Relaxed structures: RbK4CuAs2

In RbK4CuAs2, every Cu atom was replaced by Li, Ag or Au. Each began in the structure of RbK4CuAs2, and the atoms and the lattice relaxed within its symmetry.

RbK4LiAs2 (R-3m), relaxed in PBEsol (GPAW):
{"group": "R-3m", "cell": {"a": 5.689, "c": 27.721}, "sites": [["As", "6c", 0, 0, 0.4113], ["K", "6c", 0, 0, 0.1278], ["K", "6c", 0, 0, 0.2821], ["Li", "3b", 0, 0, 0.5], ["Rb", "3a", 0, 0, 0]]}

RbK4LiAs2 (R-3m), relaxed in r2SCAN (VASP):
{"group": "R-3m", "cell": {"a": 5.733, "c": 27.777}, "sites": [["As", "6c", 0, 0, 0.4122], ["K", "6c", 0, 0, 0.1285], ["K", "6c", 0, 0, 0.2829], ["Li", "3b", 0, 0, 0.5], ["Rb", "3a", 0, 0, 0]]}

RbK4AgAs2 (R-3m), relaxed in PBEsol (GPAW):
{"group": "R-3m", "cell": {"a": 5.697, "c": 27.409}, "sites": [["Ag", "3b", 0, 0, 0.5], ["As", "6c", 0, 0, 0.4089], ["K", "6c", 0, 0, 0.1304], ["K", "6c", 0, 0, 0.2814], ["Rb", "3a", 0, 0, 0]]}

RbK4AgAs2 (R-3m), relaxed in r2SCAN (VASP):
{"group": "R-3m", "cell": {"a": 5.738, "c": 27.673}, "sites": [["Ag", "3b", 0, 0, 0.5], ["As", "6c", 0, 0, 0.4092], ["K", "6c", 0, 0, 0.1303], ["K", "6c", 0, 0, 0.2822], ["Rb", "3a", 0, 0, 0]]}

RbK4AuAs2 (R-3m), relaxed in PBEsol (GPAW):
{"group": "R-3m", "cell": {"a": 5.684, "c": 27.254}, "sites": [["As", "6c", 0, 0, 0.4086], ["Au", "3b", 0, 0, 0.5], ["K", "6c", 0, 0, 0.1319], ["K", "6c", 0, 0, 0.2813], ["Rb", "3a", 0, 0, 0]]}
